Relaxed structures: SnSi2CGe2

In SnSi2CGe2, every Si atom was replaced by Ti, Mo or Pb. Each began in the structure of SnSi2CGe2, and the atoms and the lattice relaxed within its symmetry.

SnSi2CGe2 (I-4m2), relaxed in LDA (VASP):
{"group": "I-4m2", "cell": {"a": 3.679, "c": 16.552}, "sites": [["C", "2d", 0, 0.5, 0.75], ["Ge", "4f", 0, 0.5, 0.1067], ["Si", "4e", 0, 0, 0.1938], ["Sn", "2b", 0, 0, 0.5]]}

SnSi2CGe2 (I-4m2), relaxed in MS-B86bl (VASP):
{"group": "I-4m2", "cell": {"a": 3.72, "c": 16.592}, "sites": [["C", "2d", 0, 0.5, 0.75], ["Ge", "4f", 0, 0.5, 0.1068], ["Si", "4e", 0, 0, 0.1925], ["Sn", "2b", 0, 0, 0.5]]}

SnSi2CGe2 (I-4m2), relaxed in HSE06 (our DFT code):
{"group": "I-4m2", "cell": {"a": 3.726, "c": 16.412}, "sites": [["C", "2d", 0, 0.5, 0.75], ["Ge", "4f", 0, 0.5, 0.1049], ["Si", "4e", 0, 0, 0.1911], ["Sn", "2b", 0, 0, 0.5]]}

SnTi2CGe2 (I-4m2), unstable to distortion according to a learned potential, relaxed in LDA (VASP):
{"group": "I-4m2", "cell": {"a": 3.722, "c": 17.332}, "sites": [["C", "2d", 0, 0.5, 0.75], ["Ge", "4f", 0, 0.5, 0.1065], ["Sn", "2b", 0, 0, 0.5], ["Ti", "4e", 0, 0, 0.2074]]}

SnTi2CGe2 (I-4m2), unstable to distortion according to a learned potential, relaxed in HSE06 (our DFT code) (doubtful: it relaxed to a cell whose proportions differ from the given one's by over 8%):
{"group": "I-4m2", "cell": {"a": 3.907, "c": 16.212}, "sites": [["C", "2d", 0, 0.5, 0.75], ["Ge", "4f", 0, 0.5, 0.108], ["Sn", "2b", 0, 0, 0.5], ["Ti", "4e", 0, 0, 0.2091]]}

SnMo2CGe2 (I-4m2), unstable to distortion according to a learned potential, relaxed in LDA (VASP):
{"group": "I-4m2", "cell": {"a": 3.315, "c": 20.411}, "sites": [["C", "2d", 0, 0.5, 0.75], ["Ge", "4f", 0, 0.5, 0.1064], ["Mo", "4e", 0, 0, 0.2006], ["Sn", "2b", 0, 0, 0.5]]}

SnMo2CGe2 (I-4m2), unstable to distortion according to a learned potential, relaxed in r2SCAN (our DFT code):
{"group": "I-4m2", "cell": {"a": 3.397, "c": 20.228}, "sites": [["C", "2d", 0, 0.5, 0.75], ["Ge", "4f", 0, 0.5, 0.106], ["Mo", "4e", 0, 0, 0.2011], ["Sn", "2b", 0, 0, 0.5]]}

SnMo2CGe2 (I-4m2), unstable to distortion according to a learned potential, relaxed in MS-B86bl (VASP):
{"group": "I-4m2", "cell": {"a": 3.36, "c": 20.632}, "sites": [["C", "2d", 0, 0.5, 0.75], ["Ge", "4f", 0, 0.5, 0.1078], ["Mo", "4e", 0, 0, 0.2011], ["Sn", "2b", 0, 0, 0.5]]}

SnMo2CGe2 (I-4m2), unstable to distortion according to a learned potential, relaxed in HSE06 (our DFT code):
{"group": "I-4m2", "cell": {"a": 3.357, "c": 20.362}, "sites": [["C", "2d", 0, 0.5, 0.75], ["Ge", "4f", 0, 0.5, 0.1065], ["Mo", "4e", 0, 0, 0.2016], ["Sn", "2b", 0, 0, 0.5]]}

SnPb2CGe2 (I-4m2), relaxed in LDA (VASP):
{"group": "I-4m2", "cell": {"a": 4.144, "c": 17.939}, "sites": [["C", "2d", 0, 0.5, 0.75], ["Ge", "4f", 0, 0.5, 0.0876], ["Pb", "4e", 0, 0, 0.1828], ["Sn", "2b", 0, 0, 0.5]]}

SnPb2CGe2 (I-4m2), relaxed in MS-B86bl (VASP):
{"group": "I-4m2", "cell": {"a": 4.202, "c": 18.152}, "sites": [["C", "2d", 0, 0.5, 0.75], ["Ge", "4f", 0, 0.5, 0.0864], ["Pb", "4e", 0, 0, 0.1819], ["Sn", "2b", 0, 0, 0.5]]}

SnPb2CGe2 (I-4m2), relaxed in HSE06 (our DFT code):
{"group": "I-4m2", "cell": {"a": 4.167, "c": 17.977}, "sites": [["C", "2d", 0, 0.5, 0.75], ["Ge", "4f", 0, 0.5, 0.0879], ["Pb", "4e", 0, 0, 0.1825], ["Sn", "2b", 0, 0, 0.5]]}

SnTi2CGe2 (I-4m2), held on the lattice of SnSi2CGe2, relaxed in PBEsol (our DFT code):
{"group": "I-4m2", "cell": {"a": 3.692, "c": 16.597}, "sites": [["C", "2d", 0, 0.5, 0.75], ["Ge", "4f", 0, 0.5, 0.1063], ["Sn", "2b", 0, 0, 0.5], ["Ti", "4e", 0, 0, 0.2073]]}

SnTi2CGe2 (I-4m2), held on the lattice of SnSi2CGe2, relaxed in LDA (VASP):
{"group": "I-4m2", "cell": {"a": 3.679, "c": 16.552}, "sites": [["C", "2d", 0, 0.5, 0.75], ["Ge", "4f", 0, 0.5, 0.107], ["Sn", "2b", 0, 0, 0.5], ["Ti", "4e", 0, 0, 0.2075]]}

SnTi2CGe2 (I-4m2), held on the lattice of SnSi2CGe2, relaxed in r2SCAN (our DFT code):
{"group": "I-4m2", "cell": {"a": 3.728, "c": 16.469}, "sites": [["C", "2d", 0, 0.5, 0.75], ["Ge", "4f", 0, 0.5, 0.105], ["Sn", "2b", 0, 0, 0.5], ["Ti", "4e", 0, 0, 0.2058]]}

SnTi2CGe2 (I-4m2), held on the lattice of SnSi2CGe2, relaxed in MS-B86bl (VASP):
{"group": "I-4m2", "cell": {"a": 3.72, "c": 16.592}, "sites": [["C", "2d", 0, 0.5, 0.75], ["Ge", "4f", 0, 0.5, 0.1063], ["Sn", "2b", 0, 0, 0.5], ["Ti", "4e", 0, 0, 0.2069]]}

SnTi2CGe2 (I-4m2), held on the lattice of SnSi2CGe2, relaxed in HSE06 (our DFT code):
{"group": "I-4m2", "cell": {"a": 3.726, "c": 16.41}, "sites": [["C", "2d", 0, 0.5, 0.75], ["Ge", "4f", 0, 0.5, 0.1056], ["Sn", "2b", 0, 0, 0.5], ["Ti", "4e", 0, 0, 0.2062]]}
